Computed properties of Ca12SiGe3O4 (Pmm2)

Ca12SiGe3O4 was built from Ca3SiO (Imma) by replacing 75% of the Si by Ge in an ordered pattern.

How was it computed?
We optimised the atoms and lattice with plane-wave PBEsol in VASP, keeping the symmetry. We then ran the hybrid HSEsol (VASP) on the result. For comparison we relaxed it with the machine-learned potential SevenNet-0+D3(BJ).

Computing times, on virtual CPUs of a shared server
Method | k-points | One run
PBEsol (VASP) | 3×3×2 | 5.7 min on 2 CPUs
rSCAN (VASP) | 3×3×2 | 9.1 min on 2 CPUs
HSEsol (VASP) | 2×2×1 | 8 min on 6 CPUs
SevenNet-0+D3(BJ) | n/a | under 1 s on 1 CPU
One run is the wall time to compute the 20-atom cell from scratch, at fixed geometry with those k-points, plus any analysis of its bands, orbitals and charges, which differs between methods.

Where are the atoms?
The crystal is orthorhombic (Pmm2). Its primitive cell in POSCAR format:
Ca12SiGe3O4
1.0
6.602 0 0
0 0 -6.6331
0 9.3474 0
O Ge Si Ca
4 3 1 12
Direct
0.5 0.0001 0.0001
0 0.5 0.4999
0 0.5 0.0001
0.5 0.0001 0.4999
0 0.9983 0.75
0.5 0.4984 0.25
0.5 0.5015 0.75
0 0.0011 0.25
0 0.5434 0.25
0.5 0.0436 0.75
0.5 0.9565 0.25
0 0.4565 0.75
0.7502 0.7503 0.522
0.2498 0.2499 0.0226
0.2498 0.7503 0.978
0.7502 0.2499 0.4774
0.2498 0.2499 0.4774
0.7502 0.7503 0.978
0.2498 0.7503 0.522
0.7502 0.2499 0.0226

What does the calculation predict?
Property | Method and value
Band gap (eV) | PBEsol gives 0.05, HSEsol gives 0.63
Formation energy (eV/atom) | PBEsol gives −1.613, SevenNet-0+D3(BJ) gives −1.676
Volume per atom (Å³) | PBEsol gives 20.47, SevenNet-0+D3(BJ) gives 20.45

The PBEsol gap is so narrow that the bands may be crossed or inverted.

What is known of its stability?
At 0 K, SevenNet-0+D3(BJ) finds it unstable, with imaginary vibration at the zone centre (down to 37i cm⁻¹).